Relaxed structures: La3RhAl3Ge2

One point defect at a time was put into La3RhAl3Ge2: Al-on-Ge antisite; Al-on-La antisite; N interstitial. The perfect cell has 27 atoms. Its lattice was held, and the atoms relaxed.

La3RhAl3Ge2 (P31m), relaxed in r2SCAN:
{"group": "P31m", "cell": {"a": 7.297, "c": 4.404}, "sites": [["Al", "3c", 0, 0.7815, 0.5], ["Ge", "2b", "1/3", "2/3", 0.5], ["La", "3c", 0, 0.4095, 0], ["Rh", "1a", 0, 0, 0.9999]]}

La3RhAl3Ge2 (started in P31m), relaxed in PBEsol:
{"group": "P-62m", "cell": {"a": 7.195, "c": 4.367}, "sites": [["Al", "3f", 0, 0.2226, 0], ["Ge", "2c", "1/3", "2/3", 0], ["La", "3g", 0, 0.5904, 0.5], ["Rh", "1b", 0, 0, 0.5]]}

A neutral Al-on-Ge antisite in La3RhAl3Ge2 (P31m), 27-atom cell, relaxed in r2SCAN:
{"group": "R3", "cell": {"a": 12.64, "c": 13.211}, "sites": [["Al", "3a", 0, 0, 0.1667], ["Al", "9b", 0.0678, 0.2606, 0.4999], ["Al", "9b", 0.0711, 0.4788, 0.4997], ["Al", "9b", 0.0721, 0.2537, 0.1671], ["Ge", "3a", 0, 0, 0.5008], ["Ge", "3a", 0, 0, 0.8324], ["Ge", "9b", 0.0038, 0.668, 0.8333], ["La", "9b", 0.1957, 0.7271, 0.0026], ["La", "9b", 0.1958, 0.7262, 0.3332], ["La", "9b", 0.1967, 0.7279, 0.6642], ["Rh", "9b", 0.0015, 0.3349, 0.3334]]}

A neutral Al-on-Ge antisite in La3RhAl3Ge2 (P31m), 27-atom cell, relaxed in PBEsol:
{"group": "R3", "cell": {"a": 12.462, "c": 13.1}, "sites": [["Al", "3a", 0, 0, 0.1666], ["Al", "9b", 0.0715, 0.2591, 0.4994], ["Al", "9b", 0.0734, 0.255, 0.1671], ["Al", "9b", 0.074, 0.4818, 0.5002], ["Ge", "3a", 0, 0, 0.4996], ["Ge", "3a", 0, 0, 0.8338], ["Ge", "9b", 0.0013, 0.6671, 0.8333], ["La", "9b", 0.1956, 0.7274, 0.0016], ["La", "9b", 0.1959, 0.7278, 0.6652], ["La", "9b", 0.1963, 0.1369, 0.6665], ["Rh", "9b", 0.0003, 0.3319, 0.6667]]}

A neutral Al-on-La antisite in La3RhAl3Ge2 (P31m), 27-atom cell, relaxed in r2SCAN:
27
Lattice="-7.2974 0 -4.4038 3.6487 6.3198 -4.4038 3.6487 -6.3198 -4.4038" pbc="T T T"
Al -0.825 -1.331 -11.014
Al 1.565 0.049 -11.014
Al -0.829 1.436 -10.952
La 1.504 -2.606 -8.933
La -2.284 -3.698 -8.8
La -3.08 -0.067 -8.849
Rh 0.013 -0.023 -8.776
La 4.345 0.129 -8.8
La 1.598 2.633 -8.849
Rh -3.633 6.292 -8.824
La -2.149 3.721 -8.681
Ge 0.068 -4.158 -6.647
Ge -3.835 -2.159 -6.622
Ge 3.567 -2.138 -6.647
Al -0.716 -1.473 -6.615
Al 1.634 -0.116 -6.615
Al -0.737 1.277 -6.643
Ge -3.71 2.041 -6.596
Ge 3.787 2.242 -6.622
Ge 0.088 4.233 -6.596
Rh 0.101 -0.175 -4.43
La -2.988 -0.012 -4.417
La 1.505 2.581 -4.417
Al 1.346 -2.332 -4.198
Al -0.781 -1.393 -2.187
Al 1.597 -0.02 -2.187
Al -0.799 1.385 -2.226

A neutral Al-on-La antisite in La3RhAl3Ge2 (P31m), 27-atom cell, relaxed in PBEsol:
27
Lattice="-7.1947 0 -4.3668 3.5973 6.2308 -4.3668 3.5973 -6.2308 -4.3668" pbc="T T T"
Al -0.826 -1.352 -10.913
Al 1.584 0.039 -10.913
Al -0.825 1.429 -10.861
La 1.475 -2.555 -8.838
La -3.04 -0.064 -8.764
La 1.576 2.6 -8.764
La -2.243 -3.647 -8.718
Rh 0.004 -0.006 -8.708
La 4.28 0.12 -8.718
Rh -3.578 6.198 -8.743
La -2.116 3.665 -8.615
Ge 0.08 -4.092 -6.58
Ge -3.737 -2.113 -6.55
Ge 3.503 -2.115 -6.58
Al -0.758 -1.438 -6.566
Al 1.625 -0.063 -6.566
Al -0.762 1.319 -6.574
Ge 3.698 2.18 -6.55
Ge -3.65 2.028 -6.528
Ge 0.068 4.175 -6.528
Rh 0.105 -0.182 -4.387
La -2.94 -0.009 -4.368
La 1.478 2.541 -4.368
Al 1.371 -2.375 -4.338
Al -0.775 -1.405 -2.174
Al 1.604 -0.031 -2.174
Al -0.799 1.383 -2.204

A neutral N interstitial in La3RhAl3Ge2 (P31m), 27-atom cell, relaxed in r2SCAN:
28
Lattice="-7.2974 0 -4.4038 3.6487 6.3198 -4.4038 3.6487 -6.3198 -4.4038" pbc="T T T"
Al -0.759 1.315 -11.291
Al -0.734 -1.475 -11.007
Al 1.644 -0.102 -11.007
La -2.907 0.004 -8.865
La 1.45 2.52 -8.865
La -2.058 3.565 -8.862
La -2.18 -3.764 -8.836
Rh 0.059 -0.103 -8.796
La 4.35 0.006 -8.836
Rh -3.44 5.957 -8.786
La 1.532 -2.654 -8.747
Ge -0.06 -4.23 -6.616
Ge 3.693 -2.063 -6.616
Ge -3.572 -2.038 -6.629
Al -0.808 -1.403 -6.608
Al 1.618 -0.002 -6.608
Al -0.778 1.348 -6.563
Ge -3.588 2.031 -6.579
Ge 3.55 2.074 -6.629
Ge 0.035 4.123 -6.579
N 2.714 -4.701 -4.431
La 1.515 -2.624 -4.424
Rh 0.015 -0.025 -4.389
La -2.95 -0.033 -4.324
La 1.503 2.538 -4.324
Al -0.767 -1.495 -2.184
Al 1.678 -0.083 -2.184
Al -0.757 1.311 -1.976

A neutral N interstitial in La3RhAl3Ge2 (P31m), 27-atom cell, relaxed in PBEsol:
28
Lattice="-7.1947 0 -4.3668 3.5973 6.2308 -4.3668 3.5973 -6.2308 -4.3668" pbc="T T T"
Al -0.775 1.342 -11.145
Al -0.734 -1.481 -10.92
Al 1.649 -0.104 -10.92
La -2.146 -3.714 -8.759
La -2.874 -0.009 -8.78
La 4.29 0.001 -8.759
La 1.445 2.484 -8.78
La -2.025 3.507 -8.783
La 1.513 -2.621 -8.683
Rh 0.053 -0.092 -8.732
Rh -3.413 5.912 -8.714
Ge -0.042 -4.175 -6.562
Ge 3.637 -2.051 -6.562
Ge -3.527 -2.034 -6.572
Al -0.8 -1.416 -6.555
Al 1.626 -0.015 -6.555
Ge 3.525 2.037 -6.572
Al -0.775 1.343 -6.515
Ge -3.54 2 -6.525
Ge 0.038 4.066 -6.525
N 2.674 -4.632 -4.392
La 1.488 -2.578 -4.381
La -2.911 -0.038 -4.299
Rh 0.011 -0.018 -4.341
La 1.489 2.502 -4.299
Al -0.77 -1.486 -2.161
Al 1.672 -0.076 -2.161
Al -0.778 1.347 -2.004
